Relaxed structures: In2GaP2As

In In2GaP2As, one Ga atom in 5 was replaced by Cd or Sn. All runs used one cell of 30 atoms, in which the atoms and the lattice relaxed.

Cd substituting for Ga in In2GaP2As (Imm2), 1 in 5, relaxed in PBEsol (VASP):
30
Lattice="8.2303 -4.1364 0 -4.1143 -8.271 0 -6.1723 -2.0673 -8.713" pbc="T T T"
As 0.008 -10.396 -7.106
As -8.229 -10.339 -7.116
As -4.108 -10.227 -7.146
As -0.006 -6.315 -7.146
As -4.121 -6.146 -7.106
Ga -0.029 -8.323 -5.773
Ga -4.085 -8.219 -5.773
Ga 0.072 -12.436 -5.718
Ga -4.185 -4.106 -5.718
Cd 0 -4.136 -5.706
P -6.111 -8.267 -4.47
P -2.057 -8.271 -4.469
P 1.997 -8.275 -4.47
P -2.207 -4.127 -4.425
P 2.207 -4.144 -4.425
In -2.009 -10.347 -2.98
In 2.058 -10.339 -2.973
In -2.104 -6.196 -2.98
In 2.069 -6.209 -2.976
In -2.068 -2.063 -2.976
P 4.094 -10.361 -1.452
P 0.023 -10.318 -1.452
P -0.021 -6.18 -1.521
P 4.116 -6.204 -1.476
P 0.021 -2.091 -1.521
In 4.122 -8.269 -0.004
In 0.012 -8.225 -0.009
In 0 -4.136 -0.014
In 4.109 -4.139 -0.004
In -0.011 -0.047 -0.009

Sn substituting for Ga in In2GaP2As (Imm2), 1 in 5, relaxed in PBEsol (VASP):
30
Lattice="8.2949 -4.13 0 -4.1473 -8.2596 0 -6.2211 -2.0648 -8.7649" pbc="T T T"
In -6.221 -6.195 -8.76
As -8.295 -10.324 -7.163
As -4.141 -10.188 -7.239
As -0.006 -6.331 -7.239
As 0.011 -10.355 -7.148
As -4.158 -6.164 -7.148
Ga 0.098 -12.407 -5.78
Ga -0.03 -8.313 -5.757
Ga -4.117 -8.206 -5.757
Ga -4.245 -4.112 -5.78
Sn 0 -4.13 -5.747
P -6.163 -8.258 -4.501
P -2.074 -8.26 -4.49
P 2.016 -8.261 -4.501
P -2.263 -4.119 -4.428
P 2.263 -4.141 -4.428
In -2.044 -10.313 -2.972
In 2.074 -10.325 -3
In -2.104 -6.206 -2.972
In 2.085 -6.226 -2.968
In -2.085 -2.033 -2.968
P 0.021 -10.312 -1.49
P 4.126 -10.337 -1.49
P -0.014 -6.172 -1.518
P 4.147 -6.195 -1.484
P 0.014 -2.088 -1.518
In -4.123 -8.282 -0.028
In 4.191 -8.267 -0.014
In -0.025 -8.238 -0.028
In 4.104 -4.122 -0.014
